Relaxed structures: Zr2Co3Si5

In Zr2Co3Si5, one Si atom in 20 (site 1 of 3) was replaced by Al or Ge. All runs used one cell of 40 atoms, in which the atoms and the lattice relaxed.

Zr2Co3Si5 (C2/c), spin-polarized, relaxed in r2SCAN:
{"group": "C2/c", "cell": {"a": 11.97, "b": 9.331, "c": 5.465, "beta": 117.16}, "sites": [["Co", "4e", 0, 0, 0.75], ["Co", "8f", 0.1375, 0.3879, 0.1375], ["Si", "4e", 0, 0.5, 0.75], ["Si", "8f", 0.1002, 0.1599, 0.1001], ["Si", "8f", 0.2294, 0.0001, 0.4794], ["Zr", "8f", 0.1358, 0.2699, 0.6358]]}

Zr2Co3Si5 (C2/c), spin-polarized, relaxed in PBEsol:
{"group": "C2/c", "cell": {"a": 11.96, "b": 9.278, "c": 5.437, "beta": 117.03}, "sites": [["Co", "4e", 0, 0, 0.25], ["Co", "8f", 0.138, 0.3899, 0.138], ["Si", "4e", 0, 0.5, 0.75], ["Si", "8f", 0.099, 0.1619, 0.0989], ["Si", "8f", 0.2275, 0, 0.4775], ["Zr", "8f", 0.1368, 0.2696, 0.6367]]}

Zr2Co3Si5 (C2/c), spin-polarized, relaxed in HSE06:
{"group": "C2/c", "cell": {"a": 11.959, "b": 9.245, "c": 5.462, "beta": 117.17}, "sites": [["Co", "4e", 0, 0, 0.75], ["Co", "8f", 0.1374, 0.3898, 0.1373], ["Si", "4e", 0, 0.5, 0.25], ["Si", "8f", 0.0992, 0.161, 0.0992], ["Si", "8f", 0.2297, 0.0001, 0.4796], ["Zr", "8f", 0.1361, 0.2691, 0.6361]]}

Al substituting for Si (site 1 of 3) in Zr2Co3Si5 (C2/c), 1 in 20, spin-polarized, relaxed in r2SCAN:
{"group": "C2", "cell": {"a": 11.991, "b": 9.356, "c": 10.938, "beta": 117.13}, "sites": [["Al", "2b", 0, 0.5, 0.5], ["Co", "2a", 0, 0.0004, 0], ["Co", "2b", 0, 0.9998, 0.5], ["Co", "4c", 0.0008, 0, 0.2502], ["Co", "4c", 0.137, 0.3878, 0.1936], ["Co", "4c", 0.1372, 0.6124, 0.9438], ["Co", "4c", 0.1418, 0.6156, 0.441], ["Co", "4c", 0.142, 0.3842, 0.7006], ["Si", "2a", 0, 0.4998, 0], ["Si", "4c", 0.0003, 0.5, 0.748], ["Si", "4c", 0.0991, 0.1594, 0.6746], ["Si", "4c", 0.0997, 0.8402, 0.9246], ["Si", "4c", 0.0998, 0.8408, 0.4247], ["Si", "4c", 0.1004, 0.1596, 0.1755], ["Si", "4c", 0.2279, 0.999, 0.6155], ["Si", "4c", 0.2281, 0.0008, 0.1125], ["Si", "4c", 0.2293, 0.0002, 0.8649], ["Si", "4c", 0.2334, 0, 0.3665], ["Zr", "4c", 0.1358, 0.27, 0.9431], ["Zr", "4c", 0.1359, 0.73, 0.1927], ["Zr", "4c", 0.1368, 0.7323, 0.6944], ["Zr", "4c", 0.1369, 0.2678, 0.4425]]}

Al substituting for Si (site 1 of 3) in Zr2Co3Si5 (C2/c), 1 in 20, spin-polarized, relaxed in PBEsol:
{"group": "C2", "cell": {"a": 11.98, "b": 9.301, "c": 10.882, "beta": 117.01}, "sites": [["Al", "2b", 0, 0.5, 0.5], ["Co", "2a", 0, 0.0004, 0], ["Co", "2b", 0, 0.9997, 0.5], ["Co", "4c", 0.0009, 0, 0.2503], ["Co", "4c", 0.1375, 0.3897, 0.1938], ["Co", "4c", 0.1378, 0.6106, 0.9443], ["Co", "4c", 0.1422, 0.6133, 0.441], ["Co", "4c", 0.1425, 0.3863, 0.7009], ["Si", "2a", 0, 0.4999, 0], ["Si", "4c", 0.0005, 0.5, 0.7484], ["Si", "4c", 0.0977, 0.1615, 0.6738], ["Si", "4c", 0.0985, 0.8385, 0.4241], ["Si", "4c", 0.0986, 0.8383, 0.9241], ["Si", "4c", 0.0993, 0.1616, 0.175], ["Si", "4c", 0.2258, 0.9988, 0.6145], ["Si", "4c", 0.2261, 0.0011, 0.1115], ["Si", "4c", 0.2272, 0.0003, 0.8636], ["Si", "4c", 0.2311, 0.9998, 0.3656], ["Zr", "4c", 0.1367, 0.2696, 0.9438], ["Zr", "4c", 0.1368, 0.7304, 0.193], ["Zr", "4c", 0.1379, 0.7324, 0.6951], ["Zr", "4c", 0.138, 0.2675, 0.4429]]}

Al substituting for Si (site 1 of 3) in Zr2Co3Si5 (C2/c), 1 in 20, spin-polarized, relaxed in HSE06:
{"group": "C2", "cell": {"a": 11.983, "b": 9.266, "c": 10.933, "beta": 117.14}, "sites": [["Al", "2b", 0, 0.5, 0.5], ["Co", "2a", 0, 0.0003, 0], ["Co", "2b", 0, 0.9998, 0.5], ["Co", "4c", 0.0008, 0, 0.2503], ["Co", "4c", 0.1369, 0.3897, 0.1934], ["Co", "4c", 0.137, 0.6106, 0.9437], ["Co", "4c", 0.1417, 0.6136, 0.4412], ["Co", "4c", 0.1419, 0.3861, 0.7003], ["Si", "2a", 0, 0.4999, 0], ["Si", "4c", 0.0003, 0.5, 0.7479], ["Si", "4c", 0.098, 0.1607, 0.6737], ["Si", "4c", 0.0984, 0.8393, 0.4244], ["Si", "4c", 0.0988, 0.8391, 0.9244], ["Si", "4c", 0.0992, 0.1608, 0.1747], ["Si", "4c", 0.2281, 0.999, 0.6154], ["Si", "4c", 0.2282, 0.0008, 0.1128], ["Si", "4c", 0.2297, 0.0003, 0.8651], ["Si", "4c", 0.2333, 0.9999, 0.3664], ["Zr", "4c", 0.1361, 0.731, 0.1932], ["Zr", "4c", 0.1362, 0.2692, 0.943], ["Zr", "4c", 0.1375, 0.2666, 0.4422], ["Zr", "4c", 0.1376, 0.7332, 0.6953]]}

Ge substituting for Si (site 1 of 3) in Zr2Co3Si5 (C2/c), 1 in 20, spin-polarized, relaxed in r2SCAN:
{"group": "C2", "cell": {"a": 12.007, "b": 9.327, "c": 10.953, "beta": 117.13}, "sites": [["Co", "2a", 0, 0.0001, 0], ["Co", "2b", 0, 0.9999, 0.5], ["Co", "4c", 0.0002, 0, 0.2502], ["Co", "4c", 0.138, 0.6121, 0.9447], ["Co", "4c", 0.1381, 0.3879, 0.1935], ["Co", "4c", 0.1399, 0.388, 0.6977], ["Co", "4c", 0.14, 0.6119, 0.442], ["Ge", "2b", 0, 0.5001, 0.5], ["Si", "2a", 0, 0.5, 0], ["Si", "4c", 0, 0.5, 0.7529], ["Si", "4c", 0.0997, 0.84, 0.9247], ["Si", "4c", 0.0997, 0.16, 0.1746], ["Si", "4c", 0.0998, 0.1604, 0.6753], ["Si", "4c", 0.0998, 0.8396, 0.4247], ["Si", "4c", 0.2279, 0.9992, 0.6152], ["Si", "4c", 0.2282, 0.0006, 0.1128], ["Si", "4c", 0.2283, 0, 0.3642], ["Si", "4c", 0.2287, 0.0002, 0.8644], ["Zr", "4c", 0.1361, 0.2702, 0.9434], ["Zr", "4c", 0.1363, 0.73, 0.1927], ["Zr", "4c", 0.1366, 0.7306, 0.694], ["Zr", "4c", 0.1368, 0.2692, 0.4428]]}

Ge substituting for Si (site 1 of 3) in Zr2Co3Si5 (C2/c), 1 in 20, spin-polarized, relaxed in PBEsol:
{"group": "C2", "cell": {"a": 11.995, "b": 9.273, "c": 10.897, "beta": 117.01}, "sites": [["Co", "2a", 0, 0.0001, 0], ["Co", "2b", 0, 0.9999, 0.5], ["Co", "4c", 0.0002, 0, 0.2501], ["Co", "4c", 0.1385, 0.3899, 0.1938], ["Co", "4c", 0.1385, 0.6102, 0.9449], ["Co", "4c", 0.1403, 0.6101, 0.442], ["Co", "4c", 0.1404, 0.3899, 0.6981], ["Ge", "2b", 0, 0.5, 0.5], ["Si", "2a", 0, 0.4999, 0], ["Si", "4c", 0.0001, 0.5, 0.7526], ["Si", "4c", 0.0985, 0.838, 0.9241], ["Si", "4c", 0.0986, 0.1623, 0.6747], ["Si", "4c", 0.0986, 0.162, 0.1742], ["Si", "4c", 0.0986, 0.8377, 0.424], ["Si", "4c", 0.2259, 0.9992, 0.6142], ["Si", "4c", 0.2262, 0.0007, 0.1118], ["Si", "4c", 0.2267, 0, 0.3634], ["Si", "4c", 0.2268, 0.0001, 0.8634], ["Zr", "4c", 0.1371, 0.2698, 0.9439], ["Zr", "4c", 0.1372, 0.7304, 0.1931], ["Zr", "4c", 0.1375, 0.7308, 0.6943], ["Zr", "4c", 0.1377, 0.269, 0.4434]]}

Ge substituting for Si (site 1 of 3) in Zr2Co3Si5 (C2/c), 1 in 20, spin-polarized, relaxed in HSE06:
{"group": "C2", "cell": {"a": 11.994, "b": 9.242, "c": 10.947, "beta": 117.14}, "sites": [["Co", "2a", 0, 0, 0], ["Co", "2b", 0, 0, 0.5], ["Co", "4c", 0.0002, 0, 0.2501], ["Co", "4c", 0.1378, 0.6102, 0.9444], ["Co", "4c", 0.1379, 0.3897, 0.1935], ["Co", "4c", 0.1399, 0.3897, 0.6978], ["Co", "4c", 0.1399, 0.6103, 0.4418], ["Ge", "2b", 0, 0.5001, 0.5], ["Si", "2a", 0, 0.4999, 0], ["Si", "4c", 0.0001, 0.5, 0.7525], ["Si", "4c", 0.0987, 0.1612, 0.1742], ["Si", "4c", 0.0988, 0.8388, 0.9242], ["Si", "4c", 0.0988, 0.1614, 0.6749], ["Si", "4c", 0.0989, 0.8386, 0.4242], ["Si", "4c", 0.2281, 0.9992, 0.6153], ["Si", "4c", 0.2284, 0.0005, 0.1129], ["Si", "4c", 0.2288, 0.0001, 0.3644], ["Si", "4c", 0.2291, 0.0002, 0.8646], ["Zr", "4c", 0.1364, 0.2693, 0.9435], ["Zr", "4c", 0.1365, 0.7309, 0.1928], ["Zr", "4c", 0.1368, 0.7314, 0.694], ["Zr", "4c", 0.1369, 0.2685, 0.4429]]}
